Monoclinic ZnCd4SeSTe3 from first principles

This crystal was modelled from Zn5Se2Te3 (Imm2; itself made from ZnTe by substitution) by replacing 80% of the Zn by Hg in an ordered pattern, then replacing Hg by Cd, then replacing 50% of the Se by S in an ordered pattern.

Structure relaxed by HSE06 in the program VASP. Relaxed separately: r2SCAN (VASP) and the machine-learned potential PET-OMat-S.

Computing times, on virtual CPUs of a shared AMD EPYC server
Method | k-points | One run
HSE06 (VASP) | 3×2×3 | not given
r2SCAN (VASP) | 5×4×5 | not given
GLLB-SC (GPAW) | 5×4×5 | 5.6 min on 4 CPUs
HLE17 (VASP) | 5×4×5 | not given
HSE12 (VASP) | 3×2×3 | not given
PET-OMat-S | n/a | under 1 s on 1 CPU
One run is the wall time to compute the 10-atom cell from scratch, at fixed geometry with those k-points, plus any analysis of its bands, orbitals and charges, which differs between methods. Semilocal runs correct the energies, forces and stresses of HSE06 (VASP) for a coarse k-mesh, and a single run's time leaves them out.

Spin-orbit coupling is left out of the properties listed below, though the crystal holds Te. The formation energy's elemental references include the S8 molecule. The HSE06 k-mesh is coarse, which can put its gap about 0.1 eV off.

Method | Band gap (eV) | Formation energy (eV/atom) | Volume per atom (Å³) | Bulk modulus (GPa)
HSE06 | 1.16 | −0.627 | 30.46 | n/a
r2SCAN | 0.74 | −0.618 | 30.30 | n/a
PET-OMat-S | n/a | −0.506 | 31.29 | 39

In HSE06 the gap is nearly direct. Local-orbital PBEsol+D3(BJ) in the program GPAW disagrees on the band gap, giving 0.21 eV. PBEsol in the program VASP disagrees on the band gap, giving 0.24 eV.

At 0 K, PET-OMat-S finds no imaginary vibration in a supercell of 80 atoms. Its HSE06 energy of mixing from ZnCd4Se2Te3 and ZnCd4S2Te3 in the Cm structure is +5 meV/atom.

The crystal is monoclinic, Cm (No. 8), with a = 23.225 Å, b = 4.396 Å, c = 6.184 Å, β = 105.3°. Its sites are Cd 2a (0.8919, 0, 0.374), 2a (0.1133, 0, 0.590), 2a (0.2866, 0, 0.800), 2a (0.5021, 0, 0.983); Zn 2a (0.7057, 0, 0.233); S 2a (0.2040, 0, 0.426); Se 2a (0.7894, 0, 0.053); Te 2a (0.0021, 0, 0.262), 2a (0.3925, 0, 0.654), 2a (0.6123, 0, 0.873).